Computed properties of RbKNa2MgZn3P4 (Cm)

This crystal was built from KNaMg2P2 (P4mm) by replacing 75% of the Mg by Zn in an ordered pattern, then replacing 50% of the K by Rb in an ordered pattern.

Method
The geometry is from r2SCAN (our DFT code, 500 eV cutoff) under symmetry constraints. Single-point runs followed with the hybrid HSE06 (our DFT code).

Computing times, on virtual CPUs of a shared AMD EPYC server
Method | k-points | One run
r2SCAN (our DFT code) | 4×4×4 | 1.8 min on 1 CPU
r2SCAN+D4 (our DFT code) | 4×4×4 | 40 s on 1 CPU
TASK (VASP) | 4×4×4 | not given
HSE06 (our DFT code) | 3×3×3 | 82 s on 1 CPU
r2SCAN50 (our DFT code) | 3×3×3 | 86 s on 2 CPUs
One run is the wall time to compute the 12-atom cell from scratch, at fixed geometry with those k-points, plus any analysis of its bands, orbitals and charges, which differs between methods.

The formation energy's elemental references include orthorhombic P.

Structure
The crystal is monoclinic (Cm). Its primitive cell in POSCAR format:
RbKNa2MgZn3P4
1.0
4.1389 4.1711 0.0059
-4.1389 4.1711 -0.0059
0.011 -4.1711 7.8648
Na Zn Mg P Rb K
2 3 1 4 1 1
Direct
0.1733 0.6726 0.3306
0.658 0.1572 0.3306
0.0616 0.0624 0.6236
0.5612 0.562 0.6236
0.5644 0.0608 0.6252
0.059 0.5616 0.6206
0.224 0.2129 0.4369
0.7112 0.7176 0.4288
0.403 0.9049 0.7976
0.8926 0.3945 0.7976
0.9979 0.0028 0.0007
0.4944 0.4911 0.9856

Properties
Property | Method and value
Band gap (eV) | r2SCAN gives 1.15, HSE06 gives 1.46
Formation energy (eV/atom) | r2SCAN gives −0.568
Volume per atom (Å³) | r2SCAN gives 22.63

In r2SCAN the gap is nearly direct in this ordered cell; the valence edge is mainly P p. r2SCAN50 typically makes a semiconductor's gap 2.2 eV too wide. The hybrid r2SCAN50 in our DFT code disagrees on the band gap, giving 3.53 eV. LDA in the program Quantum ESPRESSO disagrees on the band gap, giving 0.56 eV. Local-orbital PBEsol in the program CP2K has no result, as its relaxation didn't settle in 14 steps.

Stability
At 0 K, r2SCAN finds no imaginary vibration at the zone centre. Its r2SCAN energy of mixing from K2Na2MgZn3P4 and Rb2Na2MgZn3P4 in the Fmm2 structure is +3 meV/atom.